Orthorhombic Mg2CdZnTe3Se from first principles

Mg2CdZnTe3Se was modelled from Mg2CdZnTe4 (Pmm2; itself made from MgCdTe2 by substitution) by replacing 25% of the Te by Se in an ordered pattern.

How was it computed?
Structure relaxed by r2SCAN in our DFT code. Also run on that structure: G0W0@HSE06 (VASP). Relaxed separately: PBEsol (our DFT code).

Computing times, on virtual CPUs of a shared AMD EPYC server
Method | k-points | One run
r2SCAN (our DFT code) | 6×3×4 | 68 s on 1 CPU
PBEsol (our DFT code) | 6×3×4 | 43 s on 1 CPU
HSE06 (VASP) | 4×2×3 | not given
G0W0@HSE06 (VASP) | 3×2×2 | not given
evGW0@r2SCAN (VASP) | 3×2×2 | not given
One run is the wall time to compute the 8-atom cell from scratch, at fixed geometry with those k-points, plus any analysis of its bands, orbitals and charges, which differs between methods. Semilocal runs correct the energies, forces and stresses of HSE06 (VASP) for a coarse k-mesh, and a single run's time leaves them out.

The G0W0@HSE06 gap is rough, as its basis and k-mesh aren't fully converged. Spin-orbit coupling is left out of the properties listed below, though the crystal holds Te.

Where are the atoms?
data_Mg2CdZnTe3Se
_symmetry_space_group_name_H-M 'Pmm2'
_symmetry_Int_Tables_number 25
_cell_length_a 4.422
_cell_length_b 8.981
_cell_length_c 6.224
_cell_angle_alpha 90
_cell_angle_beta 90
_cell_angle_gamma 90
loop_
_atom_site_label
_atom_site_fract_x
_atom_site_fract_y
_atom_site_fract_z
Mg1 0.5 0.2269 0.5136
Zn1 0 0 0.9805
Cd1 0 0.5 0.0081
Se1 0.5 0 0.77
Te1 0 0.2313 0.2429
Te2 0.5 0.5 0.7282

What does the calculation predict?
Property | r2SCAN | G0W0@HSE06 | PBEsol
Band gap (eV) | 1.64 | 2.54 | 1.08
Formation energy (eV/atom) | −0.864 | n/a | −0.659
Volume per atom (Å³) | 30.90 | n/a | 30.31
Mean static permittivity | 9.1 | n/a | n/a
Bulk modulus (GPa) | n/a | n/a | 42
Harmonic-mean electron mass (m_e) | 0.167 | n/a | 0.126

In r2SCAN the gap is nearly direct; the valence edge is mainly Te p. The self-consistent evGW0@r2SCAN in the program VASP gives a band gap of 2.53 eV.

What is known of its stability?
At 0 K, r2SCAN finds no imaginary vibration at the zone centre. Its r2SCAN energy of mixing from Mg2CdZnTe4 and Mg2CdZnSe4 in the Pmm2 structure is +18 meV/atom.